Monoclinic Sc2InAl2GaN6 from first principles

This crystal was derived from Sc2InGa3N6 (Pm; itself made from ScN by substitution) by replacing 66.7% of the Ga by Al in an ordered pattern.

How was it computed?
HSE06: hybrid DFT (our DFT code), gave the structure
G0W0@HSE06: many-body GW (VASP), at the HSE06 geometry

Computing times, on virtual CPUs of a shared Intel Xeon server
Method | k-points | One run
HSE06 (our DFT code) | 3×5×2 | 2.3 min on 1 CPU
r2SCAN (our DFT code) | 5×9×4 | 3.7 min on 1 CPU
r2SCAN+D3(BJ)-ATM (our DFT code) | 5×9×4 | 2.3 min on 1 CPU
DD-RSH-CAM (VASP) | 3×5×2 | not given
G0W0@HSE06 (VASP) | 2×4×2 | not given
evGW0@r2SCAN (VASP) | 2×4×2 | not given
G0W0+BSE (VASP) | 5×9×4 | not given
One run is the wall time to compute the 12-atom cell from scratch, at fixed geometry with those k-points, plus any analysis of its bands, orbitals and charges, which differs between methods. One run of DD-RSH-CAM (VASP) leaves out the run for its permittivity. Semilocal runs correct the energies, forces and stresses of HSE06 (our DFT code) for a coarse k-mesh, and a single run's time leaves them out. The time of a method with +BSE in its name includes its semilocal bands and screening, but not the run whose gap it borrows.

The G0W0@HSE06 gap is rough, as its basis and k-mesh aren't fully converged. The HSE06 k-mesh is coarse, which can put its gap about 0.05 eV off.

What does the calculation predict?
Property | Method and value
Band gap (eV) | HSE06 gives 2.88, G0W0@HSE06 gives 3.20
Formation energy (eV/atom) | HSE06 gives −1.000
Volume per atom (Å³) | HSE06 gives 10.16

In HSE06 the gap is indirect. The self-consistent evGW0@r2SCAN in the program VASP gives a band gap of 3.17 eV. SOGGA typically makes a semiconductor's gap 1.2 eV too narrow. SOGGA in the program VASP disagrees on the band gap, giving 1.56 eV. Local-orbital PBEsol in the program CP2K disagrees on the band gap, giving 1.59 eV. Excitons were added by the Bethe-Salpeter equation (G0W0+BSE, in VASP), on r2SCAN bands moved rigidly to the gap of G0W0@HSE06. The equation's k-mesh and limited bands can put its refractive index 5% off, or 10% near the absorption edge. Too narrow a borrowed gap puts the excitons too low by as much, and an index too high. In G0W0+BSE, the mean refractive index at 589 nm is 2.70.

What is known of its stability?
At 0 K, HSE06 finds no imaginary vibration at the zone centre. Its HSE06 energy of mixing from Sc2InGa3N6 and Sc2InAl3N6 in the Pm structure is +10 meV/atom.

Where are the atoms?
data_Sc2InAl2GaN6
_symmetry_space_group_name_H-M 'Pm'
_symmetry_Int_Tables_number 6
_cell_length_a 5.299
_cell_length_b 3.065
_cell_length_c 7.507
_cell_angle_alpha 90
_cell_angle_beta 90.16
_cell_angle_gamma 90
loop_
_atom_site_label
_atom_site_fract_x
_atom_site_fract_y
_atom_site_fract_z
N1 0.6752 0 0.152
N2 0.1585 0.5 0.1429
N3 0.986 0 0.5082
N4 0.8259 0.5 0.8372
N5 0.517 0.5 0.5194
N6 0.3411 0 0.8388
Sc1 0.1675 0.5 0.6771
Sc2 0.8302 0.5 0.3309
Al1 0.9943 0 0.9984
Ga1 0.5023 0.5 0.9919
Al2 0.6691 0 0.6717
In1 0.333 0 0.3314